Relaxed structures: Ga4Al3As7

In Ga4Al3As7, one Al atom in 9 (site 2 of 3) was replaced by Si, Cd or Sn. All runs used one cell of 42 atoms, in which the atoms and the lattice relaxed.

Ga4Al3As7 (R3m), relaxed in r2SCAN:
{"group": "R3m", "cell": {"a": 4.011, "c": 68.751}, "sites": [["Al", "3a", 0, 0, 0.2858], ["Al", "3a", 0, 0, 0.4287], ["Al", "3a", 0, 0, 0.7143], ["As", "3a", 0, 0, 0.1072], ["As", "3a", 0, 0, 0.25], ["As", "3a", 0, 0, 0.3929], ["As", "3a", 0, 0, 0.5357], ["As", "3a", 0, 0, 0.6786], ["As", "3a", 0, 0, 0.8215], ["As", "3a", 0, 0, 0.9642], ["Ga", "3a", 0, 0, 0.1429], ["Ga", "3a", 0, 0, 0.5713], ["Ga", "3a", 0, 0, 0.8572], ["Ga", "3a", 0, 0, 0.9999]]}

Si substituting for Al (site 2 of 3) in Ga4Al3As7 (R3m), 1 in 9, relaxed in r2SCAN:
42
Lattice="0.0067 -6.9521 -0.0019 -6.0308 3.4819 0.0038 2.0211 -1.1669 -22.8674" pbc="T T T"
Ga -3.997 -4.635 -22.856
Ga 0.016 -4.647 -22.858
Ga -2 -1.161 -22.856
As -1.982 -3.477 -22.03
As -4.014 0.001 -22.03
As 0.015 -0.019 -22.03
Al 0.015 -6.951 -19.586
Al -2.002 -3.482 -19.584
Al -4.003 -0.005 -19.584
As -4.006 -2.32 -18.793
As -2 1.155 -18.793
As 0.014 -2.324 -18.718
Al -1.993 -5.796 -16.363
Al -4.007 -2.32 -16.361
Si 0.013 -2.324 -16.316
As 0.016 -4.603 -15.541
As -1.962 -1.184 -15.543
As -4.042 2.295 -15.537
Ga 0.006 -4.616 -13.056
Ga -1.989 -1.168 -13.056
Ga -4.036 2.31 -13.053
As 0.012 -6.942 -12.272
As -2.012 -3.484 -12.27
As -4.003 -0.005 -12.268
Ga 0.009 -6.949 -9.806
Ga -2.007 -3.478 -9.804
Ga -4.012 0.001 -9.802
As -4.012 -2.316 -8.991
As 0.006 -2.32 -9.004
As -2.006 1.158 -8.991
Ga -4.016 -2.313 -6.532
Ga 0.001 -2.317 -6.541
Ga -2.011 1.16 -6.532
As 0.006 -4.635 -5.72
As -2.005 -1.158 -5.714
As -4.019 2.32 -5.716
Al 0.004 -4.634 -3.261
Al -2.008 -1.157 -3.254
Al -4.022 2.321 -3.258
As 0.01 -6.951 -2.45
As -2.005 -3.478 -2.448
As -4.018 0.004 -2.445

Si substituting for Al (site 2 of 3) in Ga4Al3As7 (R3m), 1 in 9, relaxed in PBEsol (doubtful: it relaxed to a cell whose proportions differ from the given one's by over 8%):
42
Lattice="0.0075 -6.9473 -0.0023 -6.0278 3.4802 0.0046 2.0224 -1.1676 -22.8298" pbc="T T T"
Ga -3.991 -4.632 -22.82
Ga 0.019 -4.647 -22.823
Ga -1.997 -1.161 -22.82
As -1.977 -3.475 -21.999
As -4.01 0.001 -21.998
As 0.017 -0.022 -21.999
Al 0.016 -6.947 -19.555
Al -2 -3.479 -19.553
Al -4 -0.005 -19.553
As -4.003 -2.318 -18.763
As -1.998 1.154 -18.763
As 0.015 -2.323 -18.688
Al -1.99 -5.793 -16.334
Al -4.002 -2.319 -16.332
Si 0.015 -2.323 -16.294
As 0.019 -4.592 -15.509
As -1.95 -1.188 -15.509
As -4.046 2.288 -15.505
Ga 0.008 -4.609 -13.026
Ga -1.984 -1.169 -13.024
Ga -4.037 2.307 -13.021
As 0.014 -6.934 -12.246
As -2.013 -3.483 -12.243
As -3.997 -0.007 -12.24
Ga 0.011 -6.944 -9.78
Ga -2.006 -3.476 -9.778
Ga -4.008 0 -9.775
As -4.008 -2.315 -8.978
As 0.008 -2.319 -8.996
As -2.004 1.156 -8.978
Ga -4.012 -2.311 -6.524
Ga 0.002 -2.316 -6.537
Ga -2.008 1.159 -6.524
As 0.008 -4.632 -5.719
As -2.002 -1.158 -5.711
As -4.017 2.317 -5.714
Al 0.005 -4.63 -3.262
Al -2.006 -1.156 -3.252
Al -4.02 2.319 -3.258
As 0.012 -6.946 -2.448
As -2.003 -3.476 -2.446
As -4.016 0.004 -2.442

Cd substituting for Al (site 2 of 3) in Ga4Al3As7 (R3m), 1 in 9, relaxed in r2SCAN:
42
Lattice="0.0003 -6.9691 0.0013 -6.0358 3.4848 -0.0025 2.0048 -1.1575 -22.9771" pbc="T T T"
As -0.007 -6.951 -22.19
As -2.031 -3.487 -22.191
As -4.019 -0.002 -22.191
Al -0.007 -6.958 -19.716
Al -2.025 -3.484 -19.717
Al -4.025 0.001 -19.717
As -0.008 -2.319 -19.041
As -4.031 -2.319 -18.876
As -2.019 1.166 -18.876
Al -2.017 -5.804 -16.388
Al -4.03 -2.32 -16.389
Cd -0.006 -2.32 -16.434
As -0.006 -4.753 -15.533
As -3.935 -4.587 -15.534
As -2.114 -1.102 -15.535
Ga -0.002 -4.668 -13.11
Ga -4.006 -4.633 -13.112
Ga -2.034 -1.149 -13.112
As -1.999 -3.474 -12.275
As -4.042 0.01 -12.277
As -0.003 -0.016 -12.275
Ga -2.008 -3.48 -9.828
Ga -4.031 0.004 -9.83
Ga -0.002 -0.006 -9.828
As -4.026 -2.322 -9.02
As -0.002 -2.322 -9.002
As -2.014 1.163 -9.02
Ga -2.013 -5.806 -6.565
Ga -4.026 -2.323 -6.567
Ga 0 -2.323 -6.553
As -2.015 -1.16 -5.751
As -4.024 -4.644 -5.745
As -0.001 -4.647 -5.744
Al -4.023 -4.645 -3.279
Al -0.001 -4.647 -3.278
Al -2.013 -1.161 -3.288
As -2.012 -3.48 -2.487
As -4.022 -0.001 -2.489
As -0.004 -0.002 -2.487
Ga -2.012 -3.477 -0.02
Ga -4.018 -0.003 -0.021
Ga -0.007 -0.004 -0.02

Cd substituting for Al (site 2 of 3) in Ga4Al3As7 (R3m), 1 in 9, relaxed in PBEsol (doubtful: it relaxed to a cell whose proportions differ from the given one's by over 8%):
42
Lattice="0.0004 -6.9602 0.0014 -6.0284 3.4805 -0.0027 2.0016 -1.1556 -22.9375" pbc="T T T"
As -0.007 -6.942 -22.151
As -2.029 -3.482 -22.152
As -4.015 -0.002 -22.152
Al -0.007 -6.948 -19.679
Al -2.024 -3.48 -19.68
Al -4.019 0 -19.68
As -0.008 -2.315 -18.997
As -4.026 -2.316 -18.84
As -2.017 1.165 -18.84
Al -2.015 -5.796 -16.355
Al -4.026 -2.317 -16.356
Cd -0.007 -2.316 -16.408
As -0.007 -4.731 -15.509
As -3.944 -4.589 -15.511
As -2.099 -1.108 -15.511
Ga -0.003 -4.661 -13.088
Ga -4.002 -4.627 -13.089
Ga -2.032 -1.147 -13.09
As -1.997 -3.469 -12.256
As -4.037 0.011 -12.258
As -0.003 -0.016 -12.256
Ga -2.006 -3.475 -9.813
Ga -4.027 0.005 -9.815
Ga -0.003 -0.005 -9.813
As -4.022 -2.318 -9.008
As -0.002 -2.319 -8.989
As -2.012 1.162 -9.008
Ga -2.011 -5.798 -6.556
Ga -4.021 -2.32 -6.557
Ga 0 -2.32 -6.543
As -4.018 -4.638 -5.739
As -0.001 -4.641 -5.738
As -2.013 -1.158 -5.746
Al -4.018 -4.639 -3.274
Al 0 -4.641 -3.273
Al -2.011 -1.159 -3.285
As -2.009 -3.475 -2.48
As -4.017 -0.001 -2.481
As -0.004 -0.002 -2.48
Ga -2.009 -3.472 -0.017
Ga -4.012 -0.004 -0.018
Ga -0.007 -0.004 -0.017

Sn substituting for Al (site 2 of 3) in Ga4Al3As7 (R3m), 1 in 9, spin-polarized, relaxed in r2SCAN:
42
Lattice="-0.0006 -6.9949 -0.0008 -6.057 3.497 0.0016 2.0234 -1.1682 -22.9976" pbc="T T T"
As 0.004 -6.991 -22.218
As -2.021 -3.504 -22.217
As -4.028 -0.006 -22.216
Al 0.001 -6.97 -19.767
Al -2.04 -3.511 -19.767
Al -4.013 -0.015 -19.766
As 0.001 -2.332 -19.057
As -4.037 -2.333 -18.915
As -2.018 1.165 -18.915
Al -4.035 -2.334 -16.452
Al -2.015 1.164 -16.452
Sn 0.007 -2.336 -16.387
As 0.002 -4.855 -15.533
As -3.871 -4.57 -15.532
As -2.175 -1.076 -15.536
Ga -4.015 -4.653 -13.066
Ga 0.003 -4.689 -13.067
Ga -2.035 -1.157 -13.069
As -2.003 -3.492 -12.283
As -4.048 0.005 -12.284
As 0.003 -0.017 -12.283
Ga -2.01 -3.494 -9.818
Ga -4.043 0.002 -9.818
Ga 0.002 -0.01 -9.818
As -4.037 -2.333 -9.025
As 0.003 -2.333 -9.005
As -2.017 1.165 -9.025
Ga -4.038 -2.333 -6.566
Ga 0.001 -2.332 -6.552
Ga -2.018 1.166 -6.566
As 0.001 -4.666 -5.751
As -2.021 -1.165 -5.755
As -4.035 -4.663 -5.75
Al -4.037 -4.663 -3.289
Al 0 -4.665 -3.29
Al -2.02 -1.165 -3.295
As -2.018 -3.495 -2.493
As -4.036 -0.001 -2.491
As -0.002 -0.002 -2.493
Ga -2.019 -3.494 -0.035
Ga -4.035 -0.002 -0.033
Ga -0.003 -0.002 -0.035

Sn substituting for Al (site 2 of 3) in Ga4Al3As7 (R3m), 1 in 9, spin-polarized, relaxed in PBEsol (doubtful: it relaxed to a cell whose proportions differ from the given one's by over 8%):
42
Lattice="0.0026 -6.983 -0.001 -6.0514 3.4938 0.002 2.0229 -1.1679 -22.9672" pbc="T T T"
As 0.01 -6.982 -22.19
As -2.012 -3.497 -22.189
As -4.023 -0.005 -22.188
Al 0.003 -6.953 -19.742
Al -2.041 -3.506 -19.741
Al -4.006 -0.014 -19.74
As 0.002 -2.328 -19.027
As -4.032 -2.327 -18.892
As -2.016 1.164 -18.892
Al -2.008 -5.821 -16.438
Al -4.027 -2.331 -16.437
Sn 0.012 -2.334 -16.379
As 0.008 -4.826 -15.507
As -3.881 -4.574 -15.506
As -2.147 -1.088 -15.514
Ga 0.004 -4.672 -13.039
Ga -4.016 -4.647 -13.038
Ga -2.027 -1.157 -13.043
As -2.002 -3.487 -12.264
As -4.038 0.004 -12.265
As 0.003 -0.013 -12.264
Ga -2.007 -3.488 -9.8
Ga -4.036 0.003 -9.8
Ga 0.002 -0.008 -9.8
As -4.03 -2.328 -9.014
As 0.005 -2.33 -8.998
As -2.014 1.163 -9.014
Ga -4.033 -2.327 -6.558
Ga -2.017 1.165 -6.558
Ga 0.002 -2.328 -6.546
As -2.017 -1.163 -5.751
As -4.028 -4.653 -5.747
As 0.003 -4.659 -5.748
Al -4.031 -4.653 -3.288
Al 0.001 -4.656 -3.289
Al -2.018 -1.162 -3.294
As -2.015 -3.488 -2.489
As -4.032 0.001 -2.486
As -0.002 -0.002 -2.489
Ga -2.015 -3.488 -0.034
Ga -4.031 0 -0.032
Ga -0.002 -0.002 -0.034
